Trigonal Na2BePbP2 from first principles

This crystal was built from Na2BeGeAs2 (P3m1) by replacing As by P, then replacing Ge by Pb.

How was it computed?
Structure relaxed by PBEsol in the program VASP. Relaxed separately: the hybrid HSE06 (VASP), the machine-learned potential SevenNet-l3i5 and r2SCAN (GPAW).

Computing times, on virtual CPUs of a shared Intel Xeon server
Method | k-points | One run
PBEsol (VASP) | 8×8×3 | not given
r2SCAN (GPAW) | 8×8×3 | 2.1 min on 2 CPUs
MN12-SX (VASP) | 4×4×1 | not given
HSE06 (VASP) | 4×4×2 | not given
SevenNet-l3i5 | n/a | under 1 s on 1 CPU
One run is the wall time to compute the 6-atom cell from scratch, at fixed geometry with those k-points, plus any analysis of its bands, orbitals and charges, which differs between methods. Semilocal runs correct the energies, forces and stresses of HSE06 (VASP) for a coarse k-mesh, and a single run's time leaves them out.

Spin-orbit coupling is left out of the properties listed below, though the crystal holds Pb. The formation energy's elemental references include orthorhombic P. The HSE06 k-mesh is coarse, which can put its gap about 0.05 eV off.

Where are the atoms?
The crystal is trigonal (P3m1). Its primitive cell in fractional coordinates:
a, b, c = 3.794, 3.794, 10.377 Å; α, β, γ = 90°, 90°, 120°
Be 0.3333 0.6667 0.211
Na 0 0 0.9985
Na 0 0 0.4159
Pb 0.6667 0.3333 0.6771
P 0.3333 0.6667 0.8166
P 0.6667 0.3333 0.2154

What does the calculation predict?
Band gap (eV): PBEsol gives 0.26, HSE06 gives 0.87, r2SCAN gives 0.68
Formation energy (eV/atom): PBEsol gives −0.274, HSE06 gives −0.339, SevenNet-l3i5 gives −0.276, r2SCAN gives −0.415
Volume per atom (Å³): PBEsol gives 21.56, HSE06 gives 21.87, SevenNet-l3i5 gives 22.08, r2SCAN gives 21.92
Bulk modulus (GPa): PBEsol gives 38, SevenNet-l3i5 gives 36, r2SCAN gives 39
Harmonic-mean electron mass (m_e): HSE06 gives 0.409, r2SCAN gives 0.429
Harmonic-mean hole mass (m_e): HSE06 gives 0.27, r2SCAN gives 0.28
Shear modulus (GPa): PBEsol gives 18, SevenNet-l3i5 gives 18, r2SCAN gives 19
Highest TO phonon at Γ (cm⁻¹): PBEsol gives 565, SevenNet-l3i5 gives 522

What is known of its stability?
At 0 K, PBEsol finds no imaginary vibration at the zone centre.